GaB3N3P (Imm2)

The starting structure is that of BN (P6_3/mmc), with 1/4 of the N replaced by P and 1/4 of the B replaced by Ga in one ordered arrangement.

Method
rev-vdW-DF2: plane-wave DFT (VASP), gave the structure
r2SCAN+D3(BJ): meta-GGA DFT (VASP), relaxed for itself

Computing times, on virtual CPUs of a shared AMD EPYC server
Method | k-points | One run
rev-vdW-DF2 (VASP) | 15×15×15 | 2.9 min on 12 CPUs
r2SCAN-L (VASP) | 15×15×15 | 32 min on 8 CPUs
r2SCAN+D3(BJ) (VASP) | 15×15×15 | 4.2 min on 16 CPUs
One run is the wall time to compute the 8-atom cell from scratch, at fixed geometry with those k-points, plus any analysis of its bands, orbitals and charges, which differs between methods.

A machine-learned potential finds that this structure, once disturbed, distorts and gains at least 171 meV per atom. The formation energy's elemental references include orthorhombic P. The density of states is a broadened average over interpolated bands, and can be 20% or more from the value at the Fermi level itself.

Structure
data_GaB3N3P
_symmetry_space_group_name_H-M 'Imm2'
_symmetry_Int_Tables_number 44
_cell_length_a 2.516
_cell_length_b 9.517
_cell_length_c 10.133
_cell_angle_alpha 90
_cell_angle_beta 90
_cell_angle_gamma 90
loop_
_atom_site_label
_atom_site_fract_x
_atom_site_fract_y
_atom_site_fract_z
B1 0 0.289 0.8675
B2 0 0.5 0.1031
N1 0 0.2743 0.3635
N2 0 0 0.6677
P1 0.5 0 0.4073
Ga1 0 0 0.86

Properties
Property | Method and value
Formation energy (eV/atom) | rev-vdW-DF2 gives −0.333, r2SCAN+D3(BJ) gives −0.367
Volume per atom (Å³) | rev-vdW-DF2 gives 15.16, r2SCAN+D3(BJ) gives 15.58
Density of states at E_F (states/eV per atom) | rev-vdW-DF2 gives 0.30, r2SCAN+D3(BJ) gives 0.25

It has no band gap in rev-vdW-DF2, and the states at the Fermi level are mainly N p and Ga s. With 20×20×20 k-points in place of 15×15×15, rev-vdW-DF2 gives a density of states at E_F of 0.33 states/eV per atom. The tight-binding model GFN1-xTB has no result, as it relaxes the crystal to another structure.